La4SiGeS2 (I-4m2)

La4SiGeS2 was modelled from Y4SiGeS2 (I-4m2) by replacing Y by La.

Structure relaxed by r2SCAN in a DFT program. Relaxed separately: the hybrid HSE06, PBEsol and the machine-learned potential PET-OMat-S.

Computing times, on virtual CPUs of a shared AMD EPYC server
Method | k-points | One run
r2SCAN | 9×9×9 | 2.8 min on 1 CPU
PBEsol | 9×9×9 | 1.8 min on 1 CPU
r2SCAN+SOC | 9×9×9 | 4 min on 2 CPUs
HSEsol | 7×7×7 | 74 s on 8 CPUs
HSE06 | 7×7×7 | 90 s on 8 CPUs
PET-OMat-S | n/a | under 1 s on 1 CPU
One run is the wall time to compute the 8-atom cell from scratch, at fixed geometry with those k-points, plus any analysis of its bands, orbitals and charges, which differs between methods.

The formation energy's elemental references include the S8 molecule. HSE06 tends to make a metal's bands too wide and its moments too large, so a GGA is often nearer to measurement. The density of states is a broadened average over interpolated bands, and can be 20% or more from the value at the Fermi level itself. A review of the runs doubts the density of states, as the average over energy may be far from the value at the Fermi level itself, and can even change the other way.

The crystal is tetragonal (I-4m2). Its primitive cell in extended XYZ format, in Å:
8
Lattice="-3.0399 3.0399 6.1228 3.0399 -3.0399 6.1228 3.0399 3.0399 -6.1228" pbc="T T T"
Si 3.04 0 3.061
S 0 0 6.123
S 0 3.04 3.061
Ge 0 0 0
La 0 0 3.081
La 0 0 9.165
La 0 3.04 0.01
La 0 3.04 6.112

Property | r2SCAN | HSE06 | PBEsol | PET-OMat-S
Formation energy (eV/atom) | −1.699 | −1.650 | −1.492 | −1.488
Volume per atom (Å³) | 28.29 | 28.00 | 26.86 | 27.87
Bulk modulus (GPa) | n/a | n/a | 70 | 64
Density of states at E_F (states/eV per atom) | 0.24 | 0.17 | 0.35 | n/a
Shear modulus (GPa) | n/a | n/a | 39 | 36
Debye temperature from elasticity (K) | n/a | n/a | 292 | 282
Highest phonon at Γ (cm⁻¹) | n/a | 235 | 232 | 225

It has no band gap in r2SCAN, and the states at the Fermi level are mainly La d, Ge p and Si p. It has none in HSEsol or HSE06 either.

At 0 K, r2SCAN finds no imaginary vibration in a supercell of 64 atoms.